Relaxed structures: RhSnTe

Biaxial strain was applied to RhSnTe in the (010) plane. Positive strain is tensile. Indices refer to the conventional cell of the ordered crystal (P21/c). The atoms and the rest of the lattice relaxed, so that the only stress is the imposed one.

RhSnTe (P21/c), -3% biaxial strain in the (010) plane, relaxed in HSE06 (VASP):
{"group": "P2_1/c", "cell": {"a": 6.476, "b": 6.723, "c": 6.563, "beta": 117.3}, "sites": [["Rh", "4e", 0.2356, 0.5049, 0.7167], ["Sn", "4e", 0.1543, 0.1576, 0.8322], ["Te", "4e", 0.3405, 0.6292, 0.1355]]}

RhSnTe (P21/c), -3% biaxial strain in the (010) plane, relaxed in PBEsol (VASP):
{"group": "P2_1/c", "cell": {"a": 6.459, "b": 6.718, "c": 6.563, "beta": 117.18}, "sites": [["Rh", "4e", 0.2348, 0.5056, 0.7133], ["Sn", "4e", 0.1546, 0.158, 0.83], ["Te", "4e", 0.3401, 0.6312, 0.1312]]}

RhSnTe (P21/c), -3% biaxial strain in the (010) plane, relaxed in r2SCAN (VASP):
{"group": "P2_1/c", "cell": {"a": 6.524, "b": 6.761, "c": 6.613, "beta": 116.91}, "sites": [["Rh", "4e", 0.2345, 0.5033, 0.7156], ["Sn", "4e", 0.1533, 0.1558, 0.8311], ["Te", "4e", 0.3413, 0.6301, 0.1336]]}

RhSnTe (P21/c), -1.5% biaxial strain in the (010) plane, relaxed in HSE06 (VASP):
{"group": "P2_1/c", "cell": {"a": 6.576, "b": 6.661, "c": 6.665, "beta": 117.3}, "sites": [["Rh", "4e", 0.2355, 0.5045, 0.7167], ["Sn", "4e", 0.1529, 0.155, 0.8332], ["Te", "4e", 0.3421, 0.6283, 0.1337]]}

RhSnTe (P21/c), -1.5% biaxial strain in the (010) plane, relaxed in PBEsol (VASP):
{"group": "P2_1/c", "cell": {"a": 6.559, "b": 6.652, "c": 6.665, "beta": 117.18}, "sites": [["Rh", "4e", 0.2347, 0.5051, 0.7135], ["Sn", "4e", 0.153, 0.1552, 0.8309], ["Te", "4e", 0.3421, 0.6304, 0.1296]]}

RhSnTe (P21/c), -1.5% biaxial strain in the (010) plane, relaxed in r2SCAN (VASP):
{"group": "P2_1/c", "cell": {"a": 6.625, "b": 6.699, "c": 6.715, "beta": 116.91}, "sites": [["Rh", "4e", 0.2344, 0.503, 0.7159], ["Sn", "4e", 0.152, 0.1534, 0.8325], ["Te", "4e", 0.3428, 0.6292, 0.1323]]}

RhSnTe (P21/c), +1.5% biaxial strain in the (010) plane, relaxed in HSE06 (VASP):
{"group": "P2_1/c", "cell": {"a": 6.776, "b": 6.552, "c": 6.868, "beta": 117.3}, "sites": [["Rh", "4e", 0.2352, 0.5036, 0.717], ["Sn", "4e", 0.1504, 0.1507, 0.8357], ["Te", "4e", 0.345, 0.6265, 0.1312]]}

RhSnTe (P21/c), +1.5% biaxial strain in the (010) plane, relaxed in PBEsol (VASP):
{"group": "P2_1/c", "cell": {"a": 6.758, "b": 6.533, "c": 6.868, "beta": 117.18}, "sites": [["Rh", "4e", 0.2345, 0.5042, 0.714], ["Sn", "4e", 0.1501, 0.1506, 0.8334], ["Te", "4e", 0.3455, 0.6285, 0.1273]]}

RhSnTe (P21/c), +1.5% biaxial strain in the (010) plane, relaxed in r2SCAN (VASP):
{"group": "P2_1/c", "cell": {"a": 6.827, "b": 6.59, "c": 6.92, "beta": 116.91}, "sites": [["Rh", "4e", 0.2341, 0.5024, 0.7163], ["Sn", "4e", 0.1495, 0.1496, 0.8356], ["Te", "4e", 0.3454, 0.6274, 0.1305]]}

RhSnTe (P21/c), +3% biaxial strain in the (010) plane, relaxed in HSE06 (VASP):
{"group": "P2_1/c", "cell": {"a": 6.876, "b": 6.502, "c": 6.969, "beta": 117.3}, "sites": [["Rh", "4e", 0.2349, 0.5032, 0.7171], ["Sn", "4e", 0.1492, 0.1491, 0.8371], ["Te", "4e", 0.3462, 0.6256, 0.1301]]}

RhSnTe (P21/c), +3% biaxial strain in the (010) plane, relaxed in PBEsol (VASP):
{"group": "P2_1/c", "cell": {"a": 6.858, "b": 6.477, "c": 6.969, "beta": 117.18}, "sites": [["Rh", "4e", 0.2344, 0.5039, 0.7142], ["Sn", "4e", 0.1486, 0.1489, 0.835], ["Te", "4e", 0.3468, 0.6275, 0.1264]]}

RhSnTe (P21/c), +3% biaxial strain in the (010) plane, relaxed in r2SCAN (VASP):
{"group": "P2_1/c", "cell": {"a": 6.928, "b": 6.539, "c": 7.022, "beta": 116.91}, "sites": [["Rh", "4e", 0.2338, 0.5021, 0.7165], ["Sn", "4e", 0.1482, 0.1483, 0.8374], ["Te", "4e", 0.3465, 0.6265, 0.1298]]}

RhSnTe (P21/c), +3% biaxial strain in the (010) plane, other dimensions held, relaxed in HSE06 (VASP):
{"group": "P2_1/c", "cell": {"a": 6.876, "b": 6.605, "c": 6.969, "beta": 117.3}, "sites": [["Rh", "4e", 0.2349, 0.5027, 0.7177], ["Sn", "4e", 0.1492, 0.1508, 0.8375], ["Te", "4e", 0.3457, 0.6261, 0.1312]]}

RhSnTe (P21/c), +3% biaxial strain in the (010) plane, other dimensions held, relaxed in PBEsol (VASP):
{"group": "P2_1/c", "cell": {"a": 6.858, "b": 6.59, "c": 6.969, "beta": 117.18}, "sites": [["Rh", "4e", 0.2344, 0.5035, 0.715], ["Sn", "4e", 0.1487, 0.151, 0.8357], ["Te", "4e", 0.3463, 0.6283, 0.1275]]}

RhSnTe (P21/c), +3% biaxial strain in the (010) plane, other dimensions held, relaxed in r2SCAN (VASP):
{"group": "P2_1/c", "cell": {"a": 6.928, "b": 6.643, "c": 7.022, "beta": 116.91}, "sites": [["Rh", "4e", 0.2337, 0.5015, 0.717], ["Sn", "4e", 0.1482, 0.1499, 0.8377], ["Te", "4e", 0.3461, 0.627, 0.1308]]}
